Relaxed structures: CdMgSTe

Hydrostatic pressure was applied to CdMgSTe. The atoms and the lattice relaxed at each pressure.

CdMgSTe (I-4m2), at 2 GPa, relaxed in r2SCAN (VASP):
{"group": "I-4m2", "cell": {"a": 5.672, "c": 11.272}, "sites": [["Cd", "4e", 0, 0, 0.2324], ["Mg", "4f", 0, 0.5, 0.0249], ["S", "2a", 0, 0, 0], ["S", "2c", 0, 0.5, 0.25], ["Te", "2b", 0, 0, 0.5], ["Te", "2d", 0, 0.5, 0.75]]}

CdMgSTe (I-4m2), at 2 GPa, relaxed in PBEsol (GPAW):
{"group": "I-4m2", "cell": {"a": 5.614, "c": 11.149}, "sites": [["Cd", "4e", 0, 0, 0.2328], ["Mg", "4f", 0, 0.5, 0.0238], ["S", "2a", 0, 0, 0], ["S", "2c", 0, 0.5, 0.25], ["Te", "2b", 0, 0, 0.5], ["Te", "2d", 0, 0.5, 0.75]]}

CdMgSTe (I-4m2), at 4 GPa, relaxed in r2SCAN (VASP):
{"group": "I-4m2", "cell": {"a": 5.623, "c": 11.175}, "sites": [["Cd", "4e", 0, 0, 0.2328], ["Mg", "4f", 0, 0.5, 0.0242], ["S", "2a", 0, 0, 0], ["S", "2c", 0, 0.5, 0.25], ["Te", "2b", 0, 0, 0.5], ["Te", "2d", 0, 0.5, 0.75]]}

CdMgSTe (I-4m2), at 4 GPa, relaxed in PBEsol (GPAW):
{"group": "I-4m2", "cell": {"a": 5.566, "c": 11.058}, "sites": [["Cd", "4e", 0, 0, 0.233], ["Mg", "4f", 0, 0.5, 0.0232], ["S", "2a", 0, 0, 0], ["S", "2c", 0, 0.5, 0.25], ["Te", "2b", 0, 0, 0.5], ["Te", "2d", 0, 0.5, 0.75]]}

CdMgSTe (I-4m2), at 6 GPa, relaxed in r2SCAN (VASP):
{"group": "I-4m2", "cell": {"a": 5.578, "c": 11.09}, "sites": [["Cd", "4e", 0, 0, 0.233], ["Mg", "4f", 0, 0.5, 0.0235], ["S", "2a", 0, 0, 0], ["S", "2c", 0, 0.5, 0.25], ["Te", "2b", 0, 0, 0.5], ["Te", "2d", 0, 0.5, 0.75]]}

CdMgSTe (I-4m2), at 6 GPa, relaxed in PBEsol (GPAW):
{"group": "I-4m2", "cell": {"a": 5.522, "c": 10.975}, "sites": [["Cd", "4e", 0, 0, 0.2333], ["Mg", "4f", 0, 0.5, 0.0227], ["S", "2a", 0, 0, 0], ["S", "2c", 0, 0.5, 0.25], ["Te", "2b", 0, 0, 0.5], ["Te", "2d", 0, 0.5, 0.75]]}
